Trigonal Li16Ta2P8O from first principles

This crystal was derived from Li16Ta2N8O (R-3) by replacing N by P.

Method
VASP relaxed the cell in PBEsol, with PBE PAW potentials (Li_sv, O, P, Ta_pv), a 520 eV cutoff, Gaussian smearing of 0.02 eV. That geometry also served for the hybrid HSE06@PBE (GPAW). A copy was also relaxed with the machine-learned potential MACE-MPA-0.

Computing times, on virtual CPUs of a shared server
Method | k-points | One run
PBEsol (VASP) | 4×4×4 | not given
HSE06@PBE (GPAW) | 2×2×2 | 2.5 min on 6 CPUs
MACE-MPA-0 | n/a | under 1 s on 1 CPU
One run is the wall time to compute the 27-atom cell from scratch, at fixed geometry with those k-points, plus any analysis of its bands, orbitals and charges, which differs between methods.

The HSE06@PBE k-mesh misses a band edge, which was reached by a step of 0.12 eV along the PBEsol bands. The formation energy's elemental references include orthorhombic P. In PBEsol, the valence edge lies off the points of symmetry and was only roughly located, which at times puts the hole mass 10% or more off.

Structure
{"space_group": "R-3 (No. 148, hexagonal axes)", "abc_angstrom": [7.012, 7.012, 29.849], "angles": [90, 90, 120], "sites": [["Li", "6c", 0, 0, 0.4128], ["Li", "6c", 0, 0, 0.0698], ["Li", "18f", 0.0054, 0.3046, 0.0223], ["Li", "18f", 0.3584, 0.0104, 0.194], ["P", "18f", 0.3475, 0.0142, 0.1075], ["P", "6c", 0, 0, 0.3303], ["O", "3a", 0, 0, 0], ["Ta", "6c", 0, 0, 0.2514]]}

Properties
Band gap (eV): PBEsol gives 1.78, HSE06@PBE gives 2.49
Formation energy (eV/atom): PBEsol gives −0.821, MACE-MPA-0 gives −0.829
Volume per atom (Å³): PBEsol gives 15.69, MACE-MPA-0 gives 15.90
Bulk modulus (GPa): MACE-MPA-0 gives 48
Harmonic-mean electron mass (m_e): PBEsol gives 0.537
Harmonic-mean hole mass (m_e): PBEsol gives 1.15

In PBEsol the gap is indirect; the valence edge is mainly P p; the conduction edge is mainly Ta d and P p.

Stability
At 0 K, MACE-MPA-0 finds no imaginary vibration at the zone centre.